Relaxed structures: Cd3Zn2Se2Te3

Films of Cd3Zn2Se2Te3 were cut with (010) or (100) faces. Each has the bulk's composition, and bare surfaces. Indices refer to the conventional cell of the ordered crystal (Imm2). The in-plane lattice was held at the bulk's, and all atoms relaxed.

The (010) surface of Cd3Zn2Se2Te3 (Imm2), 8.7 Å film, relaxed in HSE06:
40
Lattice="4.3878 0 0 0 31.1245 0 0 0 19.5394" pbc="T T F"
Te 0 10.988 6.013
Te 0 23.03 6.108
Te 0 30.053 6.25
Se 0 4.128 6.376
Se 0 17.274 6.553
Cd 2.194 9.582 6.902
Cd 2.194 28.594 7.046
Zn 2.194 3.203 7.078
Zn 2.194 16.253 7.088
Cd 2.194 21.675 7.076
Cd 0 5.739 8.444
Cd 0 12.471 8.38
Cd 0 24.651 8.376
Zn 0 0.177 8.556
Te 2.194 7.497 8.718
Te 2.194 14.228 8.734
Zn 0 18.47 8.679
Te 2.194 26.411 8.745
Se 2.194 1.488 8.79
Se 2.194 19.772 8.84
Se 0 4.209 10.7
Se 0 17.051 10.749
Te 0 10.848 10.794
Te 0 23.059 10.822
Te 0 29.79 10.806
Zn 2.194 2.908 10.86
Zn 2.194 15.739 10.984
Cd 2.194 21.302 11.095
Cd 2.194 9.089 11.163
Cd 2.194 28.033 11.16
Zn 0 0.691 12.451
Cd 0 6.113 12.463
Cd 0 13.031 12.493
Zn 0 18.765 12.462
Cd 0 25.144 12.638
Se 2.194 1.711 12.986
Se 2.194 19.69 13.164
Te 2.194 14.491 13.29
Te 2.194 7.468 13.431
Te 2.194 26.55 13.526

The (010) surface of Cd3Zn2Se2Te3 (Imm2), 8.7 Å film, relaxed in PBEsol:
40
Lattice="4.3408 0 0 0 30.7154 0 0 0 19.5394" pbc="T T F"
Te 0 10.85 6.041
Te 0 22.72 6.114
Te 0 29.685 6.27
Se 0 4.075 6.386
Se 0 17.056 6.564
Cd 2.17 9.474 6.979
Zn 2.17 3.179 7.13
Zn 2.17 16.055 7.143
Cd 2.17 21.399 7.134
Cd 2.17 28.246 7.11
Cd 0 12.295 8.401
Cd 0 24.312 8.371
Cd 0 5.645 8.461
Zn 0 0.173 8.568
Zn 0 18.21 8.686
Se 2.17 1.46 8.808
Te 2.17 7.387 8.755
Te 2.17 14.037 8.76
Te 2.17 26.053 8.758
Se 2.17 19.485 8.855
Se 0 4.128 10.685
Se 0 16.818 10.731
Te 0 10.695 10.781
Te 0 22.744 10.785
Te 0 29.395 10.78
Zn 2.17 2.852 10.854
Zn 2.17 15.53 10.971
Cd 2.17 21.003 11.079
Cd 2.17 27.652 11.139
Cd 2.17 8.954 11.168
Zn 0 0.698 12.396
Cd 0 6.042 12.406
Cd 0 12.888 12.429
Zn 0 18.537 12.409
Cd 0 24.832 12.561
Se 2.17 1.698 12.975
Se 2.17 19.433 13.154
Te 2.17 14.327 13.269
Te 2.17 7.362 13.426
Te 2.17 26.207 13.499

The (010) surface of Cd3Zn2Se2Te3 (Imm2), 8.7 Å film, relaxed in r2SCAN:
40
Lattice="4.3739 0 0 0 31.0394 0 0 0 19.5394" pbc="T T F"
Te 0 10.965 6.017
Te 0 22.953 6.093
Te 0 30.009 6.258
Se 0 4.088 6.371
Se 0 17.232 6.561
Cd 2.187 9.571 6.945
Zn 2.187 3.19 7.095
Zn 2.187 16.231 7.116
Cd 2.187 21.612 7.1
Cd 2.187 28.552 7.085
Cd 0 5.694 8.442
Cd 0 12.435 8.388
Cd 0 24.566 8.365
Zn 0 0.189 8.564
Te 2.187 7.459 8.729
Te 2.187 14.203 8.742
Zn 0 18.409 8.682
Te 2.187 26.335 8.742
Se 2.187 1.487 8.8
Se 2.187 19.693 8.844
Se 0 4.174 10.695
Se 0 17.007 10.74
Te 0 10.816 10.798
Te 0 22.979 10.81
Te 0 29.723 10.797
Zn 2.187 2.889 10.857
Zn 2.187 15.708 10.975
Cd 2.187 21.214 11.097
Cd 2.187 9.046 11.175
Cd 2.187 27.955 11.152
Zn 0 0.711 12.423
Cd 0 6.092 12.44
Zn 0 18.71 12.445
Cd 0 13.032 12.454
Cd 0 25.091 12.594
Se 2.187 1.713 12.978
Se 2.187 19.608 13.169
Te 2.187 14.489 13.281
Te 2.187 7.434 13.447
Te 2.187 26.484 13.523

The (010) surface of Cd3Zn2Se2Te3 (Imm2), 8.7 Å film, relaxed in r2SCAN+rVV10:
40
Lattice="4.3504 0 0 0 30.8479 0 0 0 19.5394" pbc="T T F"
Te 0 10.9 6.015
Te 0 22.814 6.094
Te 0 29.832 6.263
Se 0 4.055 6.359
Se 0 17.138 6.557
Cd 2.175 9.519 6.973
Zn 2.175 3.164 7.097
Zn 2.175 16.137 7.125
Cd 2.175 21.484 7.125
Cd 2.175 28.383 7.118
Cd 0 5.648 8.431
Cd 0 12.356 8.382
Cd 0 24.407 8.366
Zn 0 0.188 8.567
Te 2.175 7.405 8.741
Te 2.175 14.117 8.749
Zn 0 18.296 8.683
Se 2.175 1.476 8.808
Te 2.175 26.168 8.762
Se 2.175 19.569 8.859
Se 0 4.145 10.68
Se 0 16.9 10.731
Te 0 10.744 10.777
Te 0 22.829 10.799
Te 0 29.541 10.791
Zn 2.175 2.872 10.857
Zn 2.175 15.612 10.973
Cd 2.175 21.072 11.108
Cd 2.175 8.983 11.173
Cd 2.175 27.78 11.158
Zn 0 0.713 12.415
Cd 0 6.06 12.415
Cd 0 12.959 12.422
Zn 0 18.588 12.443
Cd 0 24.943 12.567
Se 2.175 1.714 12.982
Se 2.175 19.479 13.181
Te 2.175 14.408 13.276
Te 2.175 7.39 13.446
Te 2.175 26.324 13.525
